Relaxed structures: ZnS

Shear strain was applied to ZnS between [0001] and [1-100]. The strain is the decrease of the right angle between them, in hundredths of a radian. Only the atoms relaxed in the strained cells.

ZnS (P63mc), relaxed in vdW-DF2 (VASP):
{"group": "P6_3mc", "cell": {"a": 3.936, "c": 12.901}, "sites": [["S", "2a", 0, 0, 0.1872], ["S", "2b", "1/3", "2/3", 0.4376], ["Zn", "2a", 0, 0, 0.0002], ["Zn", "2b", "1/3", "2/3", 0.2501]]}

ZnS (P63mc), relaxed in optB88-vdW (SIESTA):
{"group": "P6_3mc", "cell": {"a": 3.863, "c": 12.668}, "sites": [["S", "2a", 0, 0, 0.1872], ["S", "2b", "1/3", "2/3", 0.4375], ["Zn", "2a", 0, 0, 0.0002], ["Zn", "2b", "1/3", "2/3", 0.2501]]}

ZnS (P63mc), +1.8% shear strain between [0001] and [1-100], relaxed in HSE06 (VASP):
{"group": "Cm", "cell": {"a": 6.638, "b": 3.832, "c": 12.538, "beta": 91.03}, "sites": [["S", "2a", 0.1657, 0.5, 0.4376], ["S", "2a", 0.3327, 0, 0.9376], ["S", "2a", 0.4992, 0.5, 0.1873], ["S", "2a", 0.4993, 0.5, 0.6873], ["Zn", "2a", 0.0007, 0, 0.5], ["Zn", "2a", 0.0009, 0, 0], ["Zn", "2a", 0.1673, 0.5, 0.2501], ["Zn", "2a", 0.3341, 0, 0.7501]]}

ZnS (P63mc), +1.8% shear strain between [0001] and [1-100], relaxed in PBEsol (GPAW):
{"group": "Cm", "cell": {"a": 6.554, "b": 3.784, "c": 12.389, "beta": 91.03}, "sites": [["S", "2a", 0.1657, 0.5, 0.4376], ["S", "2a", 0.3326, 0, 0.9376], ["S", "2a", 0.4992, 0.5, 0.1872], ["S", "2a", 0.4992, 0.5, 0.6872], ["Zn", "2a", 0.0007, 0, 0.5001], ["Zn", "2a", 0.001, 0, 0.0001], ["Zn", "2a", 0.1674, 0.5, 0.2501], ["Zn", "2a", 0.3341, 0, 0.7501]]}

ZnS (P63mc), +1.8% shear strain between [0001] and [1-100], relaxed in r2SCAN (VASP):
{"group": "Cm", "cell": {"a": 6.596, "b": 3.808, "c": 12.461, "beta": 91.03}, "sites": [["S", "2a", 0.166, 0.5, 0.4376], ["S", "2a", 0.3325, 0, 0.9376], ["S", "2a", 0.499, 0.5, 0.1873], ["S", "2a", 0.4995, 0.5, 0.6873], ["Zn", "2a", 0.0007, 0, 0.0001], ["Zn", "2a", 0.001, 0, 0.5001], ["Zn", "2a", 0.1671, 0.5, 0.25], ["Zn", "2a", 0.3343, 0, 0.75]]}

ZnS (P63mc), +1.8% shear strain between [0001] and [1-100], relaxed in vdW-DF2 (VASP):
{"group": "Cm", "cell": {"a": 6.817, "b": 3.936, "c": 12.901, "beta": 91.03}, "sites": [["S", "2a", 0.1657, 0.5, 0.4376], ["S", "2a", 0.3326, 0, 0.9376], ["S", "2a", 0.4995, 0.5, 0.6872], ["S", "2a", 0.4995, 0.5, 0.1872], ["Zn", "2a", 0.0005, 0, 0.5002], ["Zn", "2a", 0.0006, 0, 0.0002], ["Zn", "2a", 0.1675, 0.5, 0.2501], ["Zn", "2a", 0.3341, 0, 0.7501]]}

ZnS (P63mc), +1.8% shear strain between [0001] and [1-100], relaxed in optB88-vdW (SIESTA):
{"group": "Cm", "cell": {"a": 6.691, "b": 3.863, "c": 12.662, "beta": 91.03}, "sites": [["S", "2a", 0.1659, 0.5, 0.4374], ["S", "2a", 0.3325, 0, 0.9376], ["S", "2a", 0.499, 0.5, 0.6872], ["S", "2a", 0.4993, 0.5, 0.1871], ["Zn", "2a", 0.0009, 0, 0.0002], ["Zn", "2a", 0.0009, 0, 0.5002], ["Zn", "2a", 0.1675, 0.5, 0.25], ["Zn", "2a", 0.3339, 0, 0.7503]]}

ZnS (P63mc), +3.6% shear strain between [0001] and [1-100], relaxed in HSE06 (VASP):
{"group": "Cm", "cell": {"a": 6.639, "b": 3.832, "c": 12.539, "beta": 92.06}, "sites": [["S", "2a", 0.1646, 0.5, 0.4376], ["S", "2a", 0.3322, 0, 0.9376], ["S", "2a", 0.4985, 0.5, 0.1873], ["S", "2a", 0.4986, 0.5, 0.6873], ["Zn", "2a", 0.0013, 0, 0.5], ["Zn", "2a", 0.002, 0, 0], ["Zn", "2a", 0.168, 0.5, 0.2501], ["Zn", "2a", 0.3349, 0, 0.7501]]}

ZnS (P63mc), +3.6% shear strain between [0001] and [1-100], relaxed in PBEsol (GPAW):
{"group": "Cm", "cell": {"a": 6.554, "b": 3.784, "c": 12.391, "beta": 92.06}, "sites": [["S", "2a", 0.1644, 0.5, 0.4376], ["S", "2a", 0.3322, 0, 0.9376], ["S", "2a", 0.4984, 0.5, 0.1872], ["S", "2a", 0.4985, 0.5, 0.6872], ["Zn", "2a", 0.0012, 0, 0.5001], ["Zn", "2a", 0.0022, 0, 0.0002], ["Zn", "2a", 0.1681, 0.5, 0.2501], ["Zn", "2a", 0.335, 0, 0.7501]]}

ZnS (P63mc), +3.6% shear strain between [0001] and [1-100], relaxed in r2SCAN (VASP):
{"group": "Cm", "cell": {"a": 6.596, "b": 3.808, "c": 12.462, "beta": 92.06}, "sites": [["S", "2a", 0.1655, 0.5, 0.4376], ["S", "2a", 0.3313, 0, 0.9376], ["S", "2a", 0.4973, 0.5, 0.1872], ["S", "2a", 0.4996, 0.5, 0.6873], ["Zn", "2a", 0.001, 0, 0.0001], ["Zn", "2a", 0.0024, 0, 0.5001], ["Zn", "2a", 0.1668, 0.5, 0.25], ["Zn", "2a", 0.3361, 0, 0.7501]]}

ZnS (P63mc), +3.6% shear strain between [0001] and [1-100], relaxed in vdW-DF2 (VASP):
{"group": "Cm", "cell": {"a": 6.818, "b": 3.936, "c": 12.903, "beta": 92.06}, "sites": [["S", "2a", 0.1647, 0.5, 0.4376], ["S", "2a", 0.3322, 0, 0.9376], ["S", "2a", 0.4988, 0.5, 0.6872], ["S", "2a", 0.499, 0.5, 0.1872], ["Zn", "2a", 0.0009, 0, 0.5002], ["Zn", "2a", 0.0015, 0, 0.0002], ["Zn", "2a", 0.1681, 0.5, 0.2501], ["Zn", "2a", 0.3348, 0, 0.7501]]}

ZnS (P63mc), +3.6% shear strain between [0001] and [1-100], relaxed in optB88-vdW (SIESTA):
{"group": "Cm", "cell": {"a": 6.692, "b": 3.863, "c": 12.664, "beta": 92.06}, "sites": [["S", "2a", 0.1646, 0.5, 0.4374], ["S", "2a", 0.3319, 0, 0.9375], ["S", "2a", 0.4985, 0.5, 0.1871], ["S", "2a", 0.4986, 0.5, 0.6871], ["Zn", "2a", 0.0014, 0, 0.5002], ["Zn", "2a", 0.0018, 0, 0.0002], ["Zn", "2a", 0.1682, 0.5, 0.2502], ["Zn", "2a", 0.335, 0, 0.7502]]}

ZnS (P63mc), +5.4% shear strain between [0001] and [1-100], relaxed in HSE06 (VASP):
{"group": "Cm", "cell": {"a": 6.64, "b": 3.832, "c": 12.542, "beta": 93.09}, "sites": [["S", "2a", 0.1632, 0.5, 0.4376], ["S", "2a", 0.3321, 0, 0.9376], ["S", "2a", 0.4977, 0.5, 0.1873], ["S", "2a", 0.498, 0.5, 0.6873], ["Zn", "2a", 0.0015, 0, 0.5], ["Zn", "2a", 0.0033, 0, 0.0001], ["Zn", "2a", 0.1684, 0.5, 0.2501], ["Zn", "2a", 0.3358, 0, 0.7501]]}

ZnS (P63mc), +5.4% shear strain between [0001] and [1-100], relaxed in PBEsol (GPAW):
{"group": "Cm", "cell": {"a": 6.556, "b": 3.784, "c": 12.393, "beta": 93.09}, "sites": [["S", "2a", 0.1629, 0.5, 0.4375], ["S", "2a", 0.332, 0, 0.9375], ["S", "2a", 0.4976, 0.5, 0.1872], ["S", "2a", 0.4977, 0.5, 0.6872], ["Zn", "2a", 0.0015, 0, 0.5001], ["Zn", "2a", 0.0037, 0, 0.0002], ["Zn", "2a", 0.1688, 0.5, 0.2501], ["Zn", "2a", 0.3359, 0, 0.7501]]}

ZnS (P63mc), +5.4% shear strain between [0001] and [1-100], relaxed in r2SCAN (VASP):
{"group": "Cm", "cell": {"a": 6.598, "b": 3.808, "c": 12.465, "beta": 93.09}, "sites": [["S", "2a", 0.1643, 0.5, 0.4376], ["S", "2a", 0.3309, 0, 0.9376], ["S", "2a", 0.4968, 0.5, 0.1872], ["S", "2a", 0.4987, 0.5, 0.6872], ["Zn", "2a", 0.0021, 0, 0.0001], ["Zn", "2a", 0.003, 0, 0.5001], ["Zn", "2a", 0.1675, 0.5, 0.2501], ["Zn", "2a", 0.3368, 0, 0.7501]]}

ZnS (P63mc), +5.4% shear strain between [0001] and [1-100], relaxed in vdW-DF2 (VASP):
{"group": "Cm", "cell": {"a": 6.819, "b": 3.936, "c": 12.905, "beta": 93.09}, "sites": [["S", "2a", 0.1634, 0.5, 0.4375], ["S", "2a", 0.3321, 0, 0.9375], ["S", "2a", 0.4983, 0.5, 0.1871], ["S", "2a", 0.4984, 0.5, 0.6872], ["Zn", "2a", 0.0011, 0, 0.5002], ["Zn", "2a", 0.0026, 0, 0.0002], ["Zn", "2a", 0.1684, 0.5, 0.2501], ["Zn", "2a", 0.3357, 0, 0.7501]]}

ZnS (P63mc), +5.4% shear strain between [0001] and [1-100], relaxed in optB88-vdW (SIESTA):
{"group": "Cm", "cell": {"a": 6.694, "b": 3.863, "c": 12.666, "beta": 93.09}, "sites": [["S", "2a", 0.1632, 0.5, 0.4375], ["S", "2a", 0.3316, 0, 0.9374], ["S", "2a", 0.4976, 0.5, 0.1872], ["S", "2a", 0.4979, 0.5, 0.6871], ["Zn", "2a", 0.0018, 0, 0.5002], ["Zn", "2a", 0.0031, 0, 0.0002], ["Zn", "2a", 0.1687, 0.5, 0.2504], ["Zn", "2a", 0.3359, 0, 0.75]]}
